Relaxed structures: ZrTaSi2

In ZrTaSi2, every Ta atom was replaced by V, Nb, Hf or W. Each began in the structure of ZrTaSi2, and the atoms and the lattice relaxed within its symmetry.

ZrHfSi2 (Pmmm), unstable to distortion according to a learned potential, relaxed in PBEsol (GPAW):
{"group": "Pmmm", "cell": {"a": 3.827, "b": 3.872, "c": 4.672}, "sites": [["Hf", "1c", 0, 0, 0.5], ["Si", "1b", 0.5, 0, 0], ["Si", "1h", 0.5, 0.5, 0.5], ["Zr", "1e", 0, 0.5, 0]]}

ZrHfSi2 (Pmmm), held on the lattice of ZrTaSi2, relaxed in PBEsol (GPAW):
{"group": "Pmmm", "cell": {"a": 3.71, "b": 3.792, "c": 4.673}, "sites": [["Hf", "1a", 0, 0, 0], ["Si", "1f", 0.5, 0.5, 0], ["Si", "1g", 0, 0.5, 0.5], ["Zr", "1d", 0.5, 0, 0.5]]}
